Relaxed structures: NbWSi4

Biaxial strain was applied to NbWSi4 in the (001) plane. Positive strain is tensile. Indices refer to the conventional cell of the ordered crystal (P21/m). On the tetragonal axes of the simpler crystal in which Nb and W aren't told apart, (001) is of the type {112}. The atoms and the rest of the lattice relaxed, so that the only stress is the imposed one.

NbWSi4 (P21/m), -1.2% biaxial strain in the (001) plane, relaxed in PBEsol (VASP):
{"group": "P2_1/m", "cell": {"a": 4.543, "b": 4.514, "c": 7.962, "beta": 90.55}, "sites": [["Nb", "2e", 0.3761, 0.75, 0.8742], ["Si", "2e", 0.1224, 0.25, 0.9568], ["Si", "2e", 0.1254, 0.25, 0.2934], ["Si", "2e", 0.3734, 0.75, 0.2091], ["Si", "2e", 0.374, 0.75, 0.541], ["W", "2e", 0.1269, 0.25, 0.6238]]}

NbWSi4 (P21/m), +1.2% biaxial strain in the (001) plane, relaxed in PBEsol (VASP):
{"group": "P2_1/m", "cell": {"a": 4.653, "b": 4.624, "c": 7.905, "beta": 90.46}, "sites": [["Nb", "2e", 0.3759, 0.75, 0.874], ["Si", "2e", 0.1238, 0.25, 0.957], ["Si", "2e", 0.124, 0.25, 0.2929], ["Si", "2e", 0.3719, 0.75, 0.5402], ["Si", "2e", 0.3752, 0.75, 0.2094], ["W", "2e", 0.1271, 0.25, 0.6239]]}

NbWSi4 (P21/m), +2.4% biaxial strain in the (001) plane, relaxed in PBEsol (VASP):
{"group": "P2_1/m", "cell": {"a": 4.709, "b": 4.679, "c": 7.881, "beta": 90.42}, "sites": [["Nb", "2e", 0.3759, 0.75, 0.874], ["Si", "2e", 0.1232, 0.25, 0.2928], ["Si", "2e", 0.1246, 0.25, 0.957], ["Si", "2e", 0.3706, 0.75, 0.5398], ["Si", "2e", 0.3762, 0.75, 0.2095], ["W", "2e", 0.1272, 0.25, 0.6239]]}

NbWSi4 (P21/m), +2.4% biaxial strain in the (001) plane, other dimensions held, relaxed in PBEsol (VASP):
{"group": "P2_1/m", "cell": {"a": 4.709, "b": 4.679, "c": 7.932, "beta": 90.51}, "sites": [["Nb", "2e", 0.3759, 0.75, 0.874], ["Si", "2e", 0.1233, 0.25, 0.2931], ["Si", "2e", 0.1245, 0.25, 0.9567], ["Si", "2e", 0.3706, 0.75, 0.5401], ["Si", "2e", 0.3763, 0.75, 0.2094], ["W", "2e", 0.1272, 0.25, 0.6238]]}
